Relaxed structures from a DFT study of Hf on B's site in BN (F-43m)

They can include metastable forms, forms that only their symmetry keeps from distorting, and reference structures, such as a clean host or a free molecule. Many lattices were held, and may come from another functional.

A supercell with the defect (31 B, 1 Hf and 32 N atoms, charge +1), relaxed in r2SCAN:
64
Lattice="0 7.2267 0 -7.2267 0 0 0 0 7.2267" pbc="T T T"
B -3.614 0 0.001
Hf 0 0 0.001
B -5.361 1.866 0.025
B -3.614 3.613 0.001
B 0 3.613 0.001
B -1.867 5.36 0.025
N -2.711 0.901 0.902
N -4.485 2.742 0.908
N -0.901 2.71 0.902
N -6.326 4.516 0.902
N -2.742 4.485 0.908
N -4.516 6.325 0.902
N -6.135 1.092 1.093
N -1.092 6.135 1.093
B -3.604 1.816 1.817
B -5.411 3.623 1.817
B -1.816 3.604 1.817
B -3.623 5.411 1.817
B -5.361 0.024 1.867
B -7.203 1.866 1.867
B -0.024 5.36 1.867
B -1.867 7.203 1.867
N -4.485 0.907 2.743
N -0.901 0.901 2.711
N -6.32 2.742 2.743
N -2.71 2.71 2.711
N -4.517 4.516 2.711
N -0.907 4.485 2.743
N -6.326 6.325 2.711
N -2.742 6.319 2.743
B -3.614 0 3.614
B 0 0 3.614
B -5.411 1.816 3.624
B -1.816 1.816 3.605
B -3.614 3.613 3.614
B 0 3.613 3.614
B -5.411 5.411 3.605
B -1.816 5.411 3.624
N -6.326 0.901 4.517
N -2.742 0.907 4.486
N -4.517 2.71 4.517
N -0.907 2.742 4.486
N -6.32 4.485 4.486
N -2.71 4.516 4.517
N -4.485 6.319 4.486
N -0.901 6.325 4.517
B -1.867 0.024 5.361
B -3.623 1.816 5.411
B -0.024 1.866 5.361
B -5.411 3.604 5.411
B -1.816 3.623 5.411
B -7.203 5.36 5.361
B -3.604 5.411 5.411
B -5.361 7.203 5.361
N -1.092 1.092 6.135
N -6.135 6.134 6.135
N -4.516 0.901 6.326
N -6.326 2.71 6.326
N -2.742 2.742 6.32
N -4.485 4.485 6.32
N -0.901 4.516 6.326
N -2.711 6.325 6.326
B -1.867 1.866 7.203
B -5.361 5.36 7.203

A supercell with the defect (107 B, 1 Hf and 108 N atoms, charge +1), relaxed in r2SCAN:
216
Lattice="0 10.84 0 -10.84 0 0 0 0 10.84" pbc="T T T"
B -7.214 0 0
B -3.626 0 0
B -5.42 1.812 0
B -8.964 1.876 0.025
B -7.203 3.637 0.002
B 0 3.626 0
B -9.028 5.42 0
B -5.42 5.42 0
B -1.812 5.42 0
B -3.636 7.204 0.002
B 0 7.214 0
B -5.42 9.028 0
B -1.875 8.965 0.024
N -6.32 0.906 0.906
N -2.716 0.902 0.902
N -4.521 2.715 0.906
N -0.901 2.715 0.901
N -8.084 2.756 0.91
N -9.934 4.52 0.906
N -6.314 4.526 0.906
N -2.715 4.52 0.906
N -8.125 6.319 0.906
N -4.526 6.314 0.905
N -0.906 6.32 0.906
N -9.939 8.124 0.902
N -6.32 8.125 0.906
N -2.756 8.084 0.91
N -8.125 9.939 0.901
N -4.52 9.934 0.906
N -9.743 1.097 1.099
N -1.095 9.745 1.095
B -5.42 0 1.812
B -7.201 1.82 1.821
B -3.622 1.814 1.813
B -9.02 3.639 1.821
B -5.417 3.62 1.811
B -1.814 3.622 1.814
B -7.22 5.423 1.811
B -3.619 5.417 1.811
B 0 5.42 1.812
B -9.026 7.218 1.813
B -5.423 7.221 1.811
B -1.82 7.201 1.82
B -7.218 9.026 1.814
B -3.639 9.02 1.82
B -8.964 0.024 1.876
B -10.816 1.876 1.876
B -0.024 8.965 1.875
B -1.875 10.816 1.875
N -4.521 0.905 2.715
N -0.902 0.902 2.716
N -6.314 2.718 2.718
N -2.712 2.711 2.712
N -8.122 4.526 2.718
N -4.517 4.517 2.713
N -0.906 4.52 2.715
N -9.935 6.319 2.715
N -6.323 6.323 2.713
N -2.718 6.315 2.718
N -8.129 8.128 2.712
N -4.526 8.122 2.718
N -9.939 9.939 2.716
N -6.32 9.934 2.715
N -8.083 0.91 2.757
N -9.93 2.757 2.757
N -0.91 8.084 2.756
N -2.756 9.93 2.756
B -7.203 0.002 3.637
B 0 0 3.626
B -9.019 1.821 3.639
B -5.417 1.811 3.62
B -1.813 1.814 3.622
B -10.838 3.637 3.637
B -7.221 3.619 3.619
B -3.616 3.617 3.616
B -9.029 5.423 3.62
B -5.42 5.42 3.616
B -1.811 5.417 3.619
B -7.223 7.224 3.616
B -3.619 7.221 3.619
B -0.002 7.204 3.636
B -9.026 9.027 3.622
B -5.423 9.029 3.619
B -1.82 9.02 3.639
B -3.636 10.838 3.636
N -9.934 0.906 4.52
N -6.314 0.905 4.527
N -2.715 0.905 4.521
N -8.122 2.718 4.526
N -4.517 2.713 4.517
N -0.906 2.715 4.521
N -9.935 4.527 4.527
N -6.321 4.519 4.519
N -2.713 4.517 4.517
N -8.127 6.323 4.517
N -4.519 6.321 4.519
N -0.905 6.314 4.526
N -9.935 8.125 4.521
N -6.323 8.127 4.517
N -2.718 8.122 4.526
N -8.125 9.934 4.521
N -4.526 9.935 4.526
N -0.906 9.934 4.52
B -9.028 0 5.42
B -5.42 0 5.42
B -1.812 0 5.42
B -7.22 1.812 5.423
B -3.62 1.811 5.417
B 0 1.812 5.42
B -9.029 3.62 5.423
B -5.42 3.616 5.42
B -1.811 3.62 5.417
B -7.224 5.42 5.42
B -3.616 5.42 5.42
B 0 5.42 5.42
B -9.029 7.22 5.417
B -5.42 7.224 5.42
B -1.811 7.221 5.423
B -7.22 9.029 5.417
B -3.619 9.029 5.423
B 0 9.028 5.42
N -8.125 0.905 6.32
N -4.527 0.905 6.314
N -0.906 0.906 6.32
N -9.935 2.715 6.32
N -6.323 2.713 6.323
N -2.718 2.718 6.314
N -8.127 4.517 6.323
N -4.519 4.519 6.321
N -0.906 4.526 6.314
N -9.935 6.313 6.314
N -6.321 6.321 6.321
N -2.713 6.323 6.323
N -8.122 8.122 6.314
N -4.517 8.127 6.323
N -0.906 8.125 6.32
N -9.934 9.934 6.32
N -6.314 9.934 6.314
N -2.715 9.934 6.32
B -3.637 0.002 7.203
B 0 0 7.214
B -9.026 1.814 7.218
B -5.423 1.812 7.22
B -1.821 1.82 7.201
B -7.223 3.617 7.223
B -3.619 3.619 7.221
B -0.002 3.637 7.203
B -9.029 5.417 7.22
B -5.42 5.42 7.224
B -1.811 5.423 7.22
B -10.838 7.203 7.203
B -7.221 7.221 7.221
B -3.616 7.224 7.223
B -9.02 9.019 7.201
B -5.417 9.029 7.22
B -1.814 9.026 7.218
B -7.203 10.838 7.203
N -9.939 0.901 8.125
N -6.32 0.905 8.125
N -2.757 0.91 8.083
N -8.129 2.711 8.129
N -4.526 2.718 8.122
N -0.91 2.756 8.084
N -9.935 4.52 8.125
N -6.323 4.517 8.127
N -2.718 4.526 8.122
N -8.122 6.314 8.122
N -4.517 6.323 8.127
N -0.906 6.319 8.125
N -9.93 8.083 8.083
N -6.314 8.122 8.122
N -2.712 8.128 8.129
N -8.084 9.93 8.084
N -4.521 9.934 8.125
N -0.901 9.939 8.125
B -5.42 0 9.028
B -1.876 0.024 8.964
B -7.218 1.814 9.026
B -3.639 1.821 9.019
B -0.025 1.876 8.964
B -9.026 3.622 9.026
B -5.423 3.62 9.029
B -1.821 3.639 9.02
B -7.22 5.417 9.029
B -3.62 5.423 9.029
B 0 5.42 9.028
B -9.019 7.201 9.019
B -5.417 7.22 9.029
B -1.813 7.218 9.026
B -10.816 8.964 8.964
B -7.201 9.019 9.02
B -3.622 9.027 9.026
B -8.964 10.815 8.964
N -1.099 1.097 9.743
N -9.743 9.741 9.743
N -8.125 0.901 9.939
N -4.52 0.906 9.934
N -9.939 2.715 9.939
N -6.32 2.715 9.935
N -2.757 2.757 9.93
N -8.125 4.52 9.935
N -4.527 4.527 9.935
N -0.906 4.52 9.934
N -9.934 6.32 9.934
N -6.314 6.313 9.935
N -2.715 6.319 9.935
N -8.083 8.083 9.93
N -4.521 8.125 9.935
N -0.902 8.124 9.939
N -6.32 9.934 9.934
N -2.716 9.939 9.939
Hf -10.837 0.003 10.837
B -1.876 1.876 10.816
B -3.637 3.637 10.838
B -7.203 7.203 10.838
B -8.964 8.964 10.816

A supercell with the defect (31 B, 1 Hf and 32 N atoms, charge +1), relaxed in HSE06 with r2SCAN's correction to the forces for the k-mesh:
64
Lattice="0 7.1949 0 -7.1949 0 0 0 0 7.1949" pbc="T T T"
B -5.335 1.86 0.022
B -1.858 5.337 0.022
N -2.699 0.896 0.898
N -4.466 2.729 0.904
N -0.898 2.697 0.898
N -6.299 4.496 0.898
N -2.731 4.464 0.905
N -4.498 6.297 0.898
N -6.107 1.088 1.089
N -1.09 6.105 1.09
B -3.588 1.809 1.807
B -5.386 3.607 1.807
B -1.807 3.589 1.807
B -3.605 5.388 1.807
B -5.335 0.024 1.858
B -7.171 1.86 1.858
B -0.022 5.337 1.858
B -1.858 7.173 1.858
N -4.466 0.903 2.731
N -0.898 0.896 2.699
N -6.292 2.729 2.731
N -2.699 2.697 2.699
N -4.497 4.496 2.699
N -0.905 4.464 2.731
N -6.299 6.297 2.699
N -2.731 6.29 2.731
B -7.194 0.001 3.597
B -3.597 0.001 3.596
B -5.386 1.809 3.605
B -1.807 1.809 3.588
B -7.194 3.598 3.597
B -3.596 3.598 3.596
B -5.386 5.388 3.588
B -1.807 5.388 3.606
N -6.299 0.896 4.497
N -2.731 0.903 4.466
N -4.497 2.697 4.497
N -0.904 2.729 4.466
N -6.292 4.464 4.466
N -2.699 4.496 4.497
N -4.466 6.29 4.466
N -0.898 6.297 4.498
B -1.858 0.024 5.335
B -0.022 1.86 5.335
B -7.171 5.337 5.335
B -5.335 7.173 5.335
B -3.605 1.809 5.386
B -5.386 3.59 5.386
B -1.807 3.607 5.386
B -3.588 5.388 5.386
N -1.09 1.088 6.107
N -6.107 6.105 6.107
N -4.497 0.896 6.299
N -6.298 2.697 6.299
N -2.731 2.729 6.292
N -4.466 4.464 6.292
N -0.898 4.496 6.299
N -2.699 6.297 6.299
Hf -7.194 0.001 7.194
B -3.597 0.001 7.194
B -1.858 1.86 7.171
B -7.194 3.598 7.194
B -3.597 3.598 7.194
B -5.335 5.337 7.171

A supercell with the defect (31 B, 1 Hf and 32 N atoms, charge +1), relaxed in PBEsol with r2SCAN's correction to the forces for the k-mesh:
64
Lattice="0 7.2134 0 -7.2134 0 0 0 0 7.2134" pbc="T T T"
B -5.35 1.863 0.02
B -1.86 5.353 0.02
N -2.707 0.899 0.901
N -4.478 2.736 0.907
N -0.901 2.704 0.901
N -6.315 4.506 0.901
N -2.737 4.476 0.907
N -4.509 6.313 0.901
N -6.122 1.092 1.095
N -1.092 6.122 1.092
B -3.597 1.814 1.812
B -5.4 3.616 1.812
B -1.812 3.599 1.812
B -3.614 5.402 1.812
B -5.35 0.021 1.861
B -7.192 1.863 1.861
B -0.02 5.353 1.86
B -1.86 7.194 1.86
N -4.477 0.905 2.738
N -0.901 0.899 2.707
N -6.309 2.736 2.738
N -2.706 2.704 2.706
N -4.509 4.507 2.706
N -0.907 4.476 2.737
N -6.315 6.313 2.707
N -2.737 6.306 2.737
B -7.212 0.001 3.606
B -3.605 0.001 3.605
B -5.4 1.814 3.614
B -1.812 1.814 3.597
B -7.212 3.608 3.605
B -3.606 3.608 3.606
B -5.4 5.402 3.597
B -1.812 5.402 3.614
N -6.315 0.898 4.509
N -2.738 0.905 4.477
N -4.509 2.704 4.509
N -0.907 2.736 4.477
N -6.309 4.475 4.477
N -2.706 4.507 4.509
N -4.477 6.306 4.478
N -0.901 6.313 4.509
B -1.861 0.021 5.35
B -3.614 1.814 5.4
B -0.02 1.863 5.35
B -5.4 3.599 5.4
B -1.812 3.616 5.4
B -7.192 5.352 5.35
B -3.597 5.402 5.4
B -5.35 7.193 5.35
N -1.096 1.092 6.122
N -6.121 6.118 6.122
N -4.509 0.898 6.315
N -6.315 2.704 6.315
N -2.738 2.736 6.309
N -4.477 4.475 6.309
N -0.901 4.506 6.315
N -2.707 6.313 6.315
Hf -7.21 0.004 7.21
B -3.606 0.001 7.213
B -1.861 1.863 7.192
B -7.212 3.608 7.213
B -3.605 3.608 7.212
B -5.35 5.352 7.192
